Sc2Co2MnRuGe4 (C222)

Sc2Co2MnRuGe4 was modelled from ScCoFeGe2 (I-4m2) by replacing 50% of the Fe by Mn in an ordered pattern, then replacing Fe by Ru.

r2SCAN: meta-GGA DFT (our DFT code), gave the structure
PBEsol: plane-wave DFT (our DFT code), relaxed for itself
MACE-MPA-0: machine-learned potential, relaxed for itself

Computing times, on virtual CPUs of a shared AMD EPYC server
Method | k-points | One run
r2SCAN (our DFT code) | 7×6×7 | 2.8 min on 2 CPUs
PBEsol (our DFT code) | 7×6×7 | 2.5 min on 1 CPU
rMS-RPBEl (VASP) | 7×6×7 | not given
SCAN (VASP) | 7×6×7 | not given
MACE-MPA-0 | n/a | under 1 s on 1 CPU
PBEsol+DMFT (w2dynamics) | 6×8×8 | not given
One run is the wall time to compute the 10-atom cell from scratch, at fixed geometry with those k-points, plus any analysis of its bands, orbitals and charges, which differs between methods. DMFT's k-points and times are for primitive cells, which can have fewer atoms, and one run covers its bands and all the iterations of its loop.

r2SCAN tends to overstate a metal's moments. The formation energy's elemental references include antiferromagnetic fcc Mn. Bulk Sc2Co2MnRuGe4 was computed with parallel spins. At its relaxed geometry under PBEsol, the lower of two antiparallel starts ends about 50 meV per magnetic atom lower, so the moment, gap and stability given are not the ground state's. That test may not hold for r2SCAN, which finds much larger moments.

Formation energy (eV/atom): r2SCAN gives −0.458, PBEsol gives −0.497, MACE-MPA-0 gives −0.473
Spin moment per atom (μB): r2SCAN gives 0.39, PBEsol gives 0.20
Volume per atom (Å³): r2SCAN gives 15.66, PBEsol gives 15.16, MACE-MPA-0 gives 15.74
Bulk modulus (GPa): PBEsol gives 145, MACE-MPA-0 gives 114

It has no band gap in r2SCAN. The hybrid HSE06 in our DFT code has no result, as its electronic state failed the program's own checks. Dynamical mean-field theory (PBEsol+DMFT in w2dynamics; U = 7.3 eV and J = 0.88 eV on Co d; U = 6 eV and J = 0.76 eV on Mn d; U = 4.7 eV and J = 0.62 eV on Ru d) describes the paramagnet at 600 K. Such results depend on U and J. The paramagnet is a bad metal, in which d electrons of Mn scatter too strongly to form quasiparticles, so it has no mass enhancement. It has unscreened d moments of up to 2.6 μB.

At 0 K, r2SCAN finds no imaginary vibration at the zone centre.

The crystal is orthorhombic (C222). Its primitive cell in fractional coordinates:
a, b, c = 5.541, 5.519, 5.822 Å; α, β, γ = 90°, 118.41°, 90°
Sc 0 0.9974 0
Sc 0.5 0.5026 0
Mn 0 0.25 0.5
Ru 0.5 0.75 0.5
Co 0.5 0.25 0.5
Co 0 0.75 0.5
Ge 0.6175 0.9968 0.2376
Ge 0.1201 0.5032 0.2376
Ge 0.8799 0.5032 0.7624
Ge 0.3825 0.9968 0.7624